Computed properties of Li2Ta2SeS3 (P3m1)

The starting structure is a calculated one from the Open Quantum Materials Database.

Method
Structure relaxed by PBEsol in the program VASP. Relaxed separately: the hybrid HSE06 (VASP), the machine-learned potential MACE-MPA-0 and r2SCAN (GPAW).

Computing times, on virtual CPUs of a shared AMD EPYC server
Method | k-points | One run
PBEsol (VASP) | 8×8×2 | not given
r2SCAN (GPAW) | 8×8×2 | 2.4 min on 2 CPUs
MN15-L (VASP) | 8×8×2 | not given
DD-r2SCANH (VASP) | 5×5×1 | not given
HSE06 (VASP) | 6×6×2 | not given
RPA@r2SCAN (VASP) | n/a | not given
MACE-MPA-0 | n/a | under 1 s on 1 CPU
One run is the wall time to compute the 8-atom cell from scratch, at fixed geometry with those k-points, plus any analysis of its bands, orbitals and charges, which differs between methods. One run of DD-r2SCANH (VASP) leaves out the run for its permittivity. Semilocal runs correct the energies, forces and stresses of HSE06 (VASP) for a coarse k-mesh, and a single run's time leaves them out. The RPA's time for a cell covers about twenty starts of its program, on the primitive cell and several k-meshes, which count as one run.

The formation energy's elemental references include the S8 molecule. The HSE06 k-mesh is coarse, which can put its gap about 0.05 eV off.

Structure
The crystal is trigonal (P3m1). Its primitive cell in extended XYZ format, in Å:
8
Lattice="3.3496 0 0 -1.6748 2.9009 0 0 0 13.0348" pbc="T T T"
Li 0 0 13.03
Li 0 0 6.376
S 0 1.934 7.982
S 1.675 0.967 1.603
S 1.675 0.967 4.718
Se 0 1.934 11.238
Ta 0 0 3.162
Ta 0 0 9.532

Properties
Property | PBEsol | HSE06 | MACE-MPA-0 | r2SCAN
Band gap (eV) | 0.66 | 1.12 | n/a | 0.83
Formation energy (eV/atom) | −1.282 | −1.351 | −1.202 | −1.379
Volume per atom (Å³) | 15.83 | 15.99 | 16.51 | 16.33
Mean static permittivity | 14.7 | n/a | n/a | n/a
Bulk modulus (GPa) | 87 | n/a | 67 | 87
Harmonic-mean electron mass (m_e) | 0.457 | 0.445 | n/a | 0.501
Harmonic-mean hole mass (m_e) | 0.63 | 0.54 | n/a | 0.59
Long-wavelength refractive index | 3.43 | n/a | n/a | n/a
Shear modulus (GPa) | 62 | n/a | 44 | 61
Debye temperature from elasticity (K) | 384 | n/a | 325 | 384
Highest TO phonon at Γ (cm⁻¹) | 452 | n/a | 339 | 457

In PBEsol the gap is indirect; the valence edge is mainly Ta d; the conduction edge is mainly Ta d.

Stability
At 0 K, PBEsol finds no imaginary vibration at the zone centre. The RPA's numerical error is about 5 meV per atom in a crystal with a clear gap and 15 in one without, or at times three times that, so it doesn't resolve smaller differences. In RPA@r2SCAN (VASP), at the PBEsol geometry and so with some strain energy, this crystal's formation energy from the elements is −1.432 eV/atom.